Relaxed structures: Ba2Sr2Zn

The outermost plane of Sr on both faces of a (001) film of Ba2Sr2Zn was replaced by Ca, La or Eu. The film has 5 atoms in its cell. They relaxed, at the in-plane lattice that an earlier step gave it.

A (001) film of Ba2Sr2Zn, about 13 Å thick (on the ordered crystal's own axes), relaxed in PBEsol:
5
Lattice="4.0958 0 0 0 4.0958 0 0 0 23.2969" pbc="T T F"
Sr 2.048 2.048 6.584
Ba 0 0 9.788
Zn 2.048 2.048 11.648
Ba 0 0 13.508
Sr 2.048 2.048 16.713

A (001) film of Ba2Sr2Zn, about 13 Å thick (on the ordered crystal's own axes), relaxed in r2SCAN:
5
Lattice="4.0958 0 0 0 4.0958 0 0 0 23.2969" pbc="T T F"
Sr 2.048 2.048 6.273
Ba 0 0 9.72
Zn 2.048 2.048 11.648
Ba 0 0 13.577
Sr 2.048 2.048 17.024

A (001) film of Ba2Sr2Zn, about 13 Å thick (on the ordered crystal's own axes), with Ca for the outermost Sr, relaxed in PBEsol:
5
Lattice="4.0958 0 0 0 4.0958 0 0 0 23.1296" pbc="T T F"
Ca 2.048 2.048 6.757
Ba 0 0 9.709
Zn 2.048 2.048 11.565
Ba 0 0 13.42
Ca 2.048 2.048 16.373

A (001) film of Ba2Sr2Zn, about 13 Å thick (on the ordered crystal's own axes), with Ca for the outermost Sr, relaxed in r2SCAN:
5
Lattice="4.0958 0 0 0 4.0958 0 0 0 23.1296" pbc="T T F"
Ca 2.048 2.048 6.483
Ba 0 0 9.643
Zn 2.048 2.048 11.565
Ba 0 0 13.486
Ca 2.048 2.048 16.647

A (001) film of Ba2Sr2Zn, about 13 Å thick (on the ordered crystal's own axes), with La for the outermost Sr, relaxed in PBEsol:
5
Lattice="4.0958 0 0 0 4.0958 0 0 0 23.1296" pbc="T T F"
La 2.048 2.048 7.217
Ba 0 0 9.722
Zn 2.048 2.048 11.565
Ba 0 0 13.407
La 2.048 2.048 15.912

A (001) film of Ba2Sr2Zn, about 13 Å thick (on the ordered crystal's own axes), with La for the outermost Sr, relaxed in r2SCAN:
5
Lattice="4.0958 0 0 0 4.0958 0 0 0 23.1296" pbc="T T F"
La 2.048 2.048 6.746
Ba 0 0 9.615
Zn 2.048 2.048 11.565
Ba 0 0 13.515
La 2.048 2.048 16.384

A (001) film of Ba2Sr2Zn, about 13 Å thick (on the ordered crystal's own axes), with Eu for the outermost Sr, spin-polarized, relaxed in PBEsol:
5
Lattice="4.0958 0 0 0 4.0958 0 0 0 23.1296" pbc="T T F"
Eu 2.048 2.048 6.732
Ba 0 0 9.713
Zn 2.048 2.048 11.565
Ba 0 0 13.417
Eu 2.048 2.048 16.398

A (001) film of Ba2Sr2Zn, about 13 Å thick (on the ordered crystal's own axes), with Eu for the outermost Sr, spin-polarized, relaxed in r2SCAN:
5
Lattice="4.0958 0 0 0 4.0958 0 0 0 23.1296" pbc="T T F"
Eu 2.048 2.048 6.307
Ba 0 0 9.628
Zn 2.048 2.048 11.565
Ba 0 0 13.502
Eu 2.048 2.048 16.823
